Tetragonal K3Fe2CoF9 from first principles

The starting structure is that of K3MgCu2F9 (P4/mmm), with Cu replaced by Fe, and Mg replaced by Co.

VASP relaxed the atoms and the lattice in PBE+U, with PBE PAW potentials (F, K_sv, Fe_pv, Co), a 520 eV cutoff, Gaussian smearing of 0.05 eV, U = 5.3 eV on Fe d, U = 3.32 eV on Co d and 6×6×2 k-points along the computed cell's own vectors. r2SCAN was run once at that geometry, with no U, from the same starting spins. The spins are collinear and spin–orbit coupling is left out, so no moment has an orbital part. An atom's moment is the part within a sphere round it, so the atoms' moments needn't add up to the cell's. In a test, such moments on V to Ni lay typically 0.2 to 0.4 μB from measured ordered moments. In a test, a search of spin orders like the one below ended with antiparallel spins for three in four known antiferromagnets, and with parallel ones for seven in eight ferromagnets.

Computing times, on virtual CPUs of a shared Intel Xeon server
Method | k-points | Work | Runs | Total CPU time
PBE+U (VASP) | 6×6×2 | 1 cell of 15 atoms, relaxed | 8 | 3.1 h
r2SCAN (VASP) | 6×6×2 | 1 cell of 15 atoms, fixed geometry | 1 | 3.8 h
A total includes any relaxation, mostly from another method's geometry, and further runs for band edges, spin states, other properties or references, whose cells and meshes can differ.

The PBE+U formation energy is against the pure elements, each relaxed by the same method but with no U on Fe or Co. It includes the fitted corrections of Wang et al. (2021) that the Materials Project uses: −0.462 eV for each F, −2.256 eV for each Fe and −1.638 eV for each Co. In a test on known compounds, such values lay typically 0.05 eV per atom from measured enthalpies, and over 0.18 in one case of ten. It doesn't show whether the crystal is stable against other compounds.

The crystal is tetragonal, P4/mmm (No. 123), with a = 4.183 Å, c = 12.403 Å. These and the sites are of the conventional cell, and the computed one has 15 atoms.

Element | Site | Position | Spin moment in PBE+U (μB) | Spin moment in r2SCAN (μB)
F | 2f | 0, 1/2, 0 | −0.06 | −0.06
F | 4i | 0, 1/2, 0.3337 | 0.03 | 0.06
F | 2h | 1/2, 1/2, 0.1672 | 0.01 | 0.03
F | 1d | 1/2, 1/2, 1/2 | 0.05 | 0.08
K | 2g | 0, 0, 0.1706 | 0.00 | 0.00
K | 1b | 0, 0, 1/2 | 0.00 | 0.00
Fe | 2h | 1/2, 1/2, 0.3330 | 3.79 | 3.75
Co | 1c | 1/2, 1/2, 0 | −2.80 | −2.66

Net spin moment of the 15-atom cell: PBE+U gives 5.00 μB, r2SCAN gives 5.25 μB
Formation energy: PBE+U gives −2.747 eV/atom
Volume: PBE+U gives 14.47 Å³ per atom

In PBE+U the state given has antiparallel spins that don't cancel, and a gap at the computed k-points. Its spins started with sizes of 5 μB on Fe and 4 μB on Co. The crystal was first relaxed from a start with parallel spins, and two other patterns of signs were then tried at that geometry. The lower lay 212 meV per atom of Co or Fe below the first state, so it was relaxed in its turn and is the one given. The first had parallel spins, with a net moment of 11.00 μB for this cell. An order that wasn't tried may lie lower. The relaxation kept the symmetry of the atoms and their starting spins. Any distortions of under 0.02 Å were then averaged out.